Computed properties of GaY2BBi4 (P3m1)

GaY2BBi4 was modelled from GaAl2BN4 (P3m1; itself made from GaN by substitution) by replacing N by Bi, then replacing Al by Y.

How was it computed?
Structure relaxed by PBE in the program VASP. Relaxed separately: the machine-learned potential PET-OMat-S.

Computing times, on virtual CPUs of a shared server
Method | k-points | One run
PBE (VASP) | 11×11×3 | 5.2 min on 4 CPUs
PET-OMat-S | n/a | under 1 s on 1 CPU
One run is the wall time to compute the 8-atom cell from scratch, at fixed geometry with those k-points, plus any analysis of its bands, orbitals and charges, which differs between methods.

A machine-learned potential finds that this structure, once disturbed, distorts and gains at least 258 meV per atom.

Where are the atoms?
The crystal is trigonal (P3m1). Its primitive cell in JSON:
{"lattice_angstrom": [[4.4388, 0.0, 0.0], [-2.2194, 3.8441, 0.0], [0.0, 0.0, 16.284]], "species": ["B", "Bi", "Bi", "Bi", "Bi", "Y", "Y", "Ga"], "fractional": [[0.0, 0.0, 0.2426], [0.0, 0.0, 0.3895], [0.6667, 0.3333, 0.2009], [0.0, 0.0, 0.9614], [0.6667, 0.3333, 0.6731], [0.6667, 0.3333, 0.4859], [0.0, 0.0, 0.7684], [0.6667, 0.3333, 0.0283]]}

What does the calculation predict?
Property | PBE | PET-OMat-S
Formation energy (eV/atom) | 0.200 | 0.216
Volume per atom (Å³) | 34.73 | 34.48

It has no band gap in PBE.

What is known of its stability?
At 0 K, PET-OMat-S finds a vibration that is very soft or unstable. In PBE it is unstable against its elements.